Relaxed structures: Mo4S4SeTe3

Biaxial strain was applied to Mo4S4SeTe3 in the (001) plane. Positive strain is tensile. Indices refer to the conventional cell of the ordered crystal (Pm). The atoms and the rest of the lattice relaxed, so that the only stress is the imposed one.

Mo4S4SeTe3 (Pm), -0.5% biaxial strain in the (001) plane, relaxed in r2SCAN+D3(BJ) (VASP):
{"group": "Pm", "cell": {"a": 5.667, "b": 3.298, "c": 13.676, "beta": 91.34}, "sites": [["Mo", "1a", 0.2897, 0, 0.7576], ["Mo", "1a", 0.7073, 0, 0.2464], ["Mo", "1b", 0.2069, 0.5, 0.2461], ["Mo", "1b", 0.7958, 0.5, 0.7561], ["S", "1a", 0.3801, 0, 0.3527], ["S", "1a", 0.6334, 0, 0.8636], ["S", "1b", 0.1212, 0.5, 0.6486], ["S", "1b", 0.868, 0.5, 0.1392], ["Se", "1b", 0.1324, 0.5, 0.8817], ["Te", "1a", 0.3665, 0, 0.1043], ["Te", "1a", 0.6156, 0, 0.6153], ["Te", "1b", 0.8829, 0.5, 0.3884]]}

Mo4S4SeTe3 (Pm), -0.5% biaxial strain in the (001) plane, relaxed in PBE+D3(BJ) (VASP):
{"group": "Pm", "cell": {"a": 5.615, "b": 3.272, "c": 13.326, "beta": 91.24}, "sites": [["Mo", "1a", 0.2909, 0, 0.7576], ["Mo", "1a", 0.7065, 0, 0.2465], ["Mo", "1b", 0.206, 0.5, 0.2465], ["Mo", "1b", 0.7964, 0.5, 0.7559], ["S", "1a", 0.3788, 0, 0.3572], ["S", "1a", 0.6346, 0, 0.8674], ["S", "1b", 0.1229, 0.5, 0.6444], ["S", "1b", 0.8673, 0.5, 0.1351], ["Se", "1b", 0.1322, 0.5, 0.886], ["Te", "1a", 0.3662, 0, 0.0999], ["Te", "1a", 0.6163, 0, 0.61], ["Te", "1b", 0.8819, 0.5, 0.3935]]}

Mo4S4SeTe3 (Pm), +0.5% biaxial strain in the (001) plane, relaxed in r2SCAN+D3(BJ) (VASP):
{"group": "Pm", "cell": {"a": 5.723, "b": 3.331, "c": 13.612, "beta": 91.3}, "sites": [["Mo", "1a", 0.29, 0, 0.7577], ["Mo", "1a", 0.7067, 0, 0.2465], ["Mo", "1b", 0.2063, 0.5, 0.246], ["Mo", "1b", 0.7969, 0.5, 0.7561], ["S", "1a", 0.3792, 0, 0.3523], ["S", "1a", 0.6336, 0, 0.8631], ["S", "1b", 0.1221, 0.5, 0.6488], ["S", "1b", 0.8677, 0.5, 0.1396], ["Se", "1b", 0.1328, 0.5, 0.8816], ["Te", "1a", 0.3662, 0, 0.1045], ["Te", "1a", 0.6167, 0, 0.6156], ["Te", "1b", 0.8818, 0.5, 0.3882]]}

Mo4S4SeTe3 (Pm), +0.5% biaxial strain in the (001) plane, relaxed in PBE+D3(BJ) (VASP):
{"group": "Pm", "cell": {"a": 5.671, "b": 3.305, "c": 13.267, "beta": 91.2}, "sites": [["Mo", "1a", 0.291, 0, 0.7575], ["Mo", "1a", 0.706, 0, 0.2466], ["Mo", "1b", 0.2056, 0.5, 0.2465], ["Mo", "1b", 0.7973, 0.5, 0.7558], ["S", "1a", 0.3781, 0, 0.3568], ["S", "1a", 0.6346, 0, 0.8668], ["S", "1b", 0.1236, 0.5, 0.6446], ["S", "1b", 0.8672, 0.5, 0.1357], ["Se", "1b", 0.1325, 0.5, 0.8858], ["Te", "1a", 0.366, 0, 0.1003], ["Te", "1a", 0.6172, 0, 0.6103], ["Te", "1b", 0.881, 0.5, 0.3933]]}

Mo4S4SeTe3 (Pm), +1% biaxial strain in the (001) plane, relaxed in r2SCAN+D3(BJ) (VASP):
{"group": "Pm", "cell": {"a": 5.752, "b": 3.348, "c": 13.578, "beta": 91.27}, "sites": [["Mo", "1a", 0.2902, 0, 0.7577], ["Mo", "1a", 0.7063, 0, 0.2465], ["Mo", "1b", 0.2059, 0.5, 0.246], ["Mo", "1b", 0.7975, 0.5, 0.7561], ["S", "1a", 0.3787, 0, 0.3521], ["S", "1a", 0.6338, 0, 0.863], ["S", "1b", 0.1226, 0.5, 0.6489], ["S", "1b", 0.8675, 0.5, 0.1398], ["Se", "1b", 0.1331, 0.5, 0.8816], ["Te", "1a", 0.3659, 0, 0.1046], ["Te", "1a", 0.6173, 0, 0.6158], ["Te", "1b", 0.8811, 0.5, 0.3881]]}

Mo4S4SeTe3 (Pm), +1% biaxial strain in the (001) plane, relaxed in PBE+D3(BJ) (VASP):
{"group": "Pm", "cell": {"a": 5.7, "b": 3.322, "c": 13.237, "beta": 91.19}, "sites": [["Mo", "1a", 0.291, 0, 0.7575], ["Mo", "1a", 0.7058, 0, 0.2467], ["Mo", "1b", 0.2054, 0.5, 0.2466], ["Mo", "1b", 0.7977, 0.5, 0.7557], ["S", "1a", 0.3778, 0, 0.3567], ["S", "1a", 0.6346, 0, 0.8665], ["S", "1b", 0.124, 0.5, 0.6447], ["S", "1b", 0.8671, 0.5, 0.136], ["Se", "1b", 0.1326, 0.5, 0.8857], ["Te", "1a", 0.3659, 0, 0.1004], ["Te", "1a", 0.6176, 0, 0.6104], ["Te", "1b", 0.8805, 0.5, 0.3932]]}

Mo4S4SeTe3 (Pm), +1% biaxial strain in the (001) plane, other dimensions held, relaxed in r2SCAN+D3(BJ) (VASP):
{"group": "Pm", "cell": {"a": 5.752, "b": 3.348, "c": 13.637, "beta": 91.33}, "sites": [["Mo", "1a", 0.2894, 0, 0.7576], ["Mo", "1a", 0.707, 0, 0.2465], ["Mo", "1b", 0.2067, 0.5, 0.246], ["Mo", "1b", 0.7968, 0.5, 0.756], ["S", "1a", 0.3797, 0, 0.3517], ["S", "1a", 0.6332, 0, 0.8624], ["S", "1b", 0.1217, 0.5, 0.6493], ["S", "1b", 0.868, 0.5, 0.1403], ["Se", "1b", 0.1327, 0.5, 0.881], ["Te", "1a", 0.3663, 0, 0.1051], ["Te", "1a", 0.6164, 0, 0.6163], ["Te", "1b", 0.8821, 0.5, 0.3876]]}

Mo4S4SeTe3 (Pm), +1% biaxial strain in the (001) plane, other dimensions held, relaxed in PBE+D3(BJ) (VASP):
{"group": "Pm", "cell": {"a": 5.7, "b": 3.322, "c": 13.297, "beta": 91.23}, "sites": [["Mo", "1a", 0.2906, 0, 0.7574], ["Mo", "1a", 0.7062, 0, 0.2467], ["Mo", "1b", 0.2059, 0.5, 0.2466], ["Mo", "1b", 0.7972, 0.5, 0.7557], ["S", "1a", 0.3784, 0, 0.3562], ["S", "1a", 0.6343, 0, 0.866], ["S", "1b", 0.1232, 0.5, 0.6452], ["S", "1b", 0.8674, 0.5, 0.1365], ["Se", "1b", 0.1325, 0.5, 0.8851], ["Te", "1a", 0.366, 0, 0.1009], ["Te", "1a", 0.617, 0, 0.611], ["Te", "1b", 0.8812, 0.5, 0.3927]]}
